Relaxed structures: YHf5N6

One point defect at a time was put into YHf5N6: Hf vacancy (site 1 of 3); N interstitial. The perfect cell has 36 atoms. Its lattice was held, and the atoms relaxed.

A neutral Hf vacancy (site 1 of 3) in YHf5N6 (C2/m), 36-atom cell, relaxed in r2SCAN:
{"group": "C2/m", "cell": {"a": 10.741, "b": 9.701, "c": 9.162, "beta": 115.35}, "sites": [["Hf", "4g", 0, 0.3279, 0], ["Hf", "4h", 0, 0.3308, 0.5], ["Hf", "4i", 0.1696, 0.5, 0.333], ["Hf", "8j", 0.158, 0.1614, 0.8366], ["Hf", "8j", 0.1639, 0.1628, 0.3246], ["N", "4i", 0.0029, 0, 0.2479], ["N", "4i", 0.1637, 0.5, 0.5753], ["N", "4i", 0.168, 0.5, 0.0902], ["N", "8j", 0.0058, 0.3303, 0.2513], ["N", "8j", 0.171, 0.184, 0.0856], ["N", "8j", 0.1719, 0.1715, 0.5859], ["Y", "2c", 0, 0, 0.5], ["Y", "4i", 0.1728, 0.5, 0.8373]]}

A neutral Hf vacancy (site 1 of 3) in YHf5N6 (C2/m), 36-atom cell, relaxed in PBEsol:
{"group": "C2/m", "cell": {"a": 10.679, "b": 9.647, "c": 9.109, "beta": 115.35}, "sites": [["Hf", "4g", 0, 0.3288, 0], ["Hf", "4h", 0, 0.3312, 0.5], ["Hf", "4i", 0.1692, 0.5, 0.333], ["Hf", "8j", 0.1586, 0.1618, 0.8366], ["Hf", "8j", 0.1644, 0.1632, 0.3252], ["N", "4i", 0.0029, 0, 0.2474], ["N", "4i", 0.1643, 0.5, 0.5759], ["N", "4i", 0.1685, 0.5, 0.0901], ["N", "8j", 0.0054, 0.3301, 0.2513], ["N", "8j", 0.1705, 0.183, 0.0854], ["N", "8j", 0.1716, 0.1713, 0.5858], ["Y", "2c", 0, 0, 0.5], ["Y", "4i", 0.1724, 0.5, 0.8369]]}

A neutral N interstitial in YHf5N6 (C2/m), 36-atom cell, relaxed in r2SCAN:
37
Lattice="-0.9361 -4.8507 -5.2883 -0.9361 4.8507 -5.2883 7.4697 0 -5.3061" pbc="T T T"
N 3.686 0 -14.51
Hf 4.675 -1.617 -13.209
Hf 4.675 1.617 -13.209
N 5.664 0 -11.991
Hf 3.746 -3.217 -10.58
Hf 6.511 -1.577 -10.573
Y 3.757 0 -10.592
Hf 6.511 1.577 -10.573
Hf 3.746 3.217 -10.58
N 1.749 0 -9.588
N 1.899 -3.182 -9.208
N 4.701 -1.699 -9.215
N -0.921 -1.648 -9.204
N -0.921 1.648 -9.204
N 4.701 1.699 -9.215
N 1.899 3.182 -9.208
Hf 2.832 -1.603 -7.975
Hf 5.583 0 -7.97
Hf 2.832 1.603 -7.975
Hf 0.015 0 -7.944
N 1.887 0 -7.333
N 3.693 -3.179 -6.681
N 6.514 -1.651 -6.66
N 6.514 1.651 -6.66
N 3.693 3.179 -6.681
N 0.744 -1.888 -6.538
N 4.074 0 -6.484
N 0.744 1.888 -6.538
Hf 1.863 -3.22 -5.308
Y 1.865 0 -5.265
Y 7.461 0 -5.301
Hf 1.863 3.22 -5.308
N -0.04 0 -3.905
Hf 0.909 -1.616 -2.652
Hf 3.74 0 -2.66
Hf 0.909 1.616 -2.652
N 1.906 0 -1.381

A neutral N interstitial in YHf5N6 (C2/m), 36-atom cell, relaxed in PBEsol:
37
Lattice="-0.9309 -4.8233 -5.2576 -0.9309 4.8233 -5.2576 7.4257 0 -5.275" pbc="T T T"
N 3.665 0 -14.431
Hf 4.645 -1.605 -13.14
Hf 4.645 1.605 -13.14
N 5.633 0 -11.903
Hf 3.722 -3.206 -10.514
Hf 6.476 -1.587 -10.515
Y 3.73 0 -10.538
Hf 6.476 1.587 -10.515
Hf 3.722 3.206 -10.514
N 1.755 0 -9.509
N 1.886 -3.164 -9.16
N 4.669 -1.67 -9.162
N -0.917 -1.642 -9.156
N -0.917 1.642 -9.156
N 4.669 1.67 -9.162
N 1.886 3.164 -9.16
Hf 2.813 -1.607 -7.924
Hf 0.001 0 -7.905
Hf 5.563 0 -7.91
Hf 2.813 1.607 -7.924
N 1.873 0 -7.289
N 3.677 -3.163 -6.634
N 6.475 -1.645 -6.618
N 6.475 1.645 -6.618
N 3.677 3.163 -6.634
N 0.753 -1.861 -6.509
N 4.026 0 -6.465
N 0.753 1.861 -6.509
Hf 1.85 -3.205 -5.275
Y 7.418 0 -5.271
Hf 1.85 3.205 -5.275
Y 1.854 0 -5.227
N -0.05 0 -3.899
Hf 0.908 -1.603 -2.638
Hf 3.715 0 -2.644
Hf 0.908 1.603 -2.638
N 1.894 0 -1.364
